Relaxed structures: Be2Ti

In Be2Ti at 9 GPa, every Ti atom was replaced by Sc, Cu or Mo. Each began in the structure of Be2Ti, and the atoms and the lattice relaxed at 9 GPa within its symmetry.

Be2Sc (Fd-3m), at 9 GPa, relaxed in r2SCAN:
{"group": "Fd-3m", "origin": 2, "cell": {"a": 6.574}, "sites": [["Be", "16c", 0, 0, 0], ["Sc", "8b", 0.125, 0.125, 0.625]]}

Be2Cu (Fd-3m), at 9 GPa, relaxed in r2SCAN:
{"group": "Fd-3m", "origin": 2, "cell": {"a": 5.853}, "sites": [["Be", "16c", 0, 0, 0], ["Cu", "8b", 0.125, 0.125, 0.625]]}

Be2Mo (Fd-3m), at 9 GPa, relaxed in r2SCAN:
{"group": "Fd-3m", "origin": 2, "cell": {"a": 6.205}, "sites": [["Be", "16c", 0, 0, 0], ["Mo", "8b", 0.125, 0.125, 0.625]]}
